Relaxed structures: Cu2CdSiSe4

In Cu2CdSiSe4, one Si atom in 4 was replaced by B, Sn or Bi. All runs used one cell of 32 atoms, in which the atoms and the lattice relaxed.

B substituting for Si in Cu2CdSiSe4 (Pmn21), 1 in 4, relaxed in r2SCAN:
32
Lattice="0 6.758 6.5281 0 -6.7671 6.5376 7.9223 -0.0046 6.5328" pbc="T T T"
Se 0 2.581 2.682
Si 0 -2.17 3.201
Cu 1.911 1.247 3.25
Se 0 4.774 5.317
Se 0 -1.983 5.491
Se 2.155 1.025 5.652
Se 3.953 -2.386 5.888
Cd 0 2.419 6.433
Cu 5.982 -1.217 6.48
Si 3.961 2.159 6.492
Cd 0 -4.381 6.613
Cu 1.972 -1.217 6.621
Se 3.985 -4.803 8.793
Se 3.938 1.96 8.789
Se 6.109 -1.042 8.89
Se 1.814 5.721 8.886
Se 1.654 -1.161 8.985
Se 0 2.38 9.096
Cd 3.896 -2.325 9.749
Cd 4.026 4.437 9.745
B 0 -2.174 9.764
Cu 1.922 1.094 9.777
Cu 6.011 1.242 9.782
Se 5.794 -5.703 12.187
Se 5.767 1.021 12.185
Se 2.128 1.059 12.182
Se 3.969 -2.39 12.421
Cu 1.94 -1.222 13.013
Si 3.961 2.154 13.024
Cu 5.95 -1.222 13.154
Se 6.268 -1.166 15.518
Cu 6.001 1.09 16.31

B substituting for Si in Cu2CdSiSe4 (Pmn21), 1 in 4, relaxed in PBEsol:
32
Lattice="0 6.7025 6.4793 0 -6.7114 6.4886 7.856 -0.0044 6.4839" pbc="T T T"
Se 0 2.549 2.665
Si 0 -2.159 3.173
Cu 1.896 1.231 3.229
Se 0 4.741 5.283
Se 0 -1.957 5.468
Se 2.121 1.001 5.601
Se 3.92 -2.335 5.837
Cu 5.931 -1.202 6.432
Si 3.927 2.149 6.441
Cd 0 2.402 6.386
Cd 0 -4.338 6.565
Cu 1.957 -1.204 6.573
Se 3.953 -4.774 8.748
Se 3.903 1.933 8.743
Se 6.043 -1.017 8.811
Se 1.813 5.69 8.807
Se 1.643 -1.147 8.916
Se 0 2.33 9.02
Cd 3.87 -2.313 9.674
B 0 -2.161 9.692
Cu 1.906 1.083 9.71
Cu 5.96 1.226 9.713
Cd 3.986 4.394 9.669
Se 5.763 -5.668 12.088
Se 2.093 1.038 12.083
Se 5.735 0.997 12.085
Se 3.936 -2.34 12.321
Cu 1.925 -1.207 12.916
Si 3.929 2.144 12.925
Cu 5.898 -1.208 13.057
Se 6.213 -1.152 15.4
Cu 5.95 1.079 16.194

Sn substituting for Si in Cu2CdSiSe4 (Pmn21), 1 in 4, relaxed in r2SCAN:
32
Lattice="0 6.8826 6.62 0 -6.8707 6.6076 8.0715 0.006 6.6138" pbc="T T T"
Se 0 2.185 2.554
Si 0 -2.226 3.287
Cu 2.025 1.153 3.303
Se 0 -2.021 5.595
Se 2.194 1.121 5.71
Se 0 4.879 5.808
Se 4.047 -2.424 5.931
Cd 0 -4.519 6.508
Cu 2.06 -1.168 6.549
Si 4.036 2.231 6.556
Cd 0 2.377 6.647
Cu 6.001 -1.181 6.666
Se 4.001 -4.824 8.855
Se 2.008 -0.955 8.942
Se 4.07 2.053 8.861
Se 6.23 -1.113 9.068
Se 1.841 5.764 9.075
Se 0 2.423 9.319
Cd 4.039 -2.392 9.886
Sn 0 -2.231 9.868
Cu 6.047 1.159 9.916
Cu 2.051 1.266 9.914
Cd 4.032 4.484 9.893
Se 5.842 -5.795 12.317
Se 2.23 1.082 12.323
Se 5.878 1.127 12.323
Se 4.025 -2.418 12.545
Cu 6.011 -1.162 13.163
Si 4.036 2.237 13.17
Cu 2.071 -1.175 13.28
Se 6.063 -0.949 15.556
Cu 6.021 1.271 16.528

Sn substituting for Si in Cu2CdSiSe4 (Pmn21), 1 in 4, relaxed in PBEsol:
32
Lattice="0 6.8262 6.5675 0 -6.8146 6.5554 8.0148 0.0058 6.5615" pbc="T T T"
Se 0 2.131 2.529
Si 0 -2.215 3.257
Cu 2.012 1.141 3.278
Se 0 -1.993 5.572
Se 2.165 1.102 5.656
Se 0 4.851 5.782
Se 4.017 -2.372 5.883
Cd 0 -4.474 6.457
Cu 2.044 -1.155 6.495
Si 4.01 2.219 6.503
Cu 5.957 -1.167 6.614
Cd 0 2.365 6.592
Se 3.974 -4.798 8.808
Se 4.041 2.023 8.814
Se 2.007 -0.933 8.862
Se 6.169 -1.095 8.99
Se 1.846 5.725 8.996
Se 0 2.371 9.241
Cd 4.003 -2.379 9.809
Sn 0 -2.224 9.785
Cu 6.002 1.147 9.839
Cu 2.033 1.254 9.838
Cd 4.011 4.441 9.815
Se 5.817 -5.76 12.212
Se 2.197 1.06 12.218
Se 5.85 1.107 12.218
Se 3.998 -2.366 12.445
Cu 5.97 -1.149 13.056
Si 4.005 2.225 13.064
Cu 2.058 -1.161 13.175
Se 6.007 -0.927 15.423
Cu 5.982 1.26 16.399

Bi substituting for Si in Cu2CdSiSe4 (Pmn21), 1 in 4, relaxed in r2SCAN:
32
Lattice="0 6.9291 6.6605 0 -6.9033 6.6336 8.0965 0.0129 6.647" pbc="T T T"
Se 0 1.994 2.452
Si 0 -2.25 3.324
Cu 2.026 1.143 3.31
Se 0 -2.044 5.636
Se 2.18 1.172 5.728
Se 4.061 -2.43 5.952
Se 0 4.968 6.021
Cd 0 -4.587 6.472
Cu 2.072 -1.131 6.554
Si 4.044 2.26 6.58
Cd 0 2.439 6.73
Cu 5.995 -1.183 6.758
Se 3.991 -4.817 8.879
Se 2.095 -0.872 8.922
Se 4.106 2.099 8.893
Se 6.228 -1.148 9.162
Se 1.868 5.769 9.175
Se 0 2.436 9.41
Cd 4.009 -2.391 9.936
Bi 0 -2.292 9.925
Cd 4.088 4.525 9.95
Cu 6.071 1.155 9.957
Cu 2.094 1.294 9.95
Se 5.823 -5.83 12.355
Se 2.273 1.086 12.369
Se 5.916 1.185 12.376
Se 4.036 -2.417 12.599
Cu 6.024 -1.118 13.201
Si 4.052 2.273 13.227
Cu 2.102 -1.17 13.405
Se 6.001 -0.859 15.569
Cu 6.003 1.307 16.597

Bi substituting for Si in Cu2CdSiSe4 (Pmn21), 1 in 4, relaxed in PBEsol:
32
Lattice="0 6.8673 6.6075 0 -6.8438 6.5829 8.0311 0.0118 6.5952" pbc="T T T"
Se 0 1.95 2.429
Si 0 -2.233 3.288
Cu 2.019 1.139 3.289
Se 0 -2.013 5.608
Se 2.148 1.146 5.676
Se 4.028 -2.378 5.905
Se 0 4.932 5.987
Cd 0 -4.532 6.424
Cu 2.055 -1.124 6.494
Si 4.012 2.244 6.529
Cu 5.939 -1.164 6.702
Cd 0 2.42 6.671
Se 3.967 -4.795 8.836
Se 2.087 -0.857 8.842
Se 4.064 2.061 8.849
Se 6.158 -1.123 9.081
Se 1.874 5.732 9.093
Se 0 2.383 9.327
Bi 0 -2.284 9.845
Cd 3.969 -2.381 9.86
Cu 6.012 1.15 9.884
Cu 2.062 1.279 9.883
Cd 4.062 4.475 9.872
Se 5.796 -5.796 12.256
Se 2.235 1.06 12.268
Se 5.883 1.157 12.271
Se 4.003 -2.366 12.5
Cu 5.976 -1.113 13.09
Si 4.019 2.255 13.124
Cu 2.092 -1.153 13.297
Se 5.944 -0.846 15.437
Cu 5.969 1.291 16.479
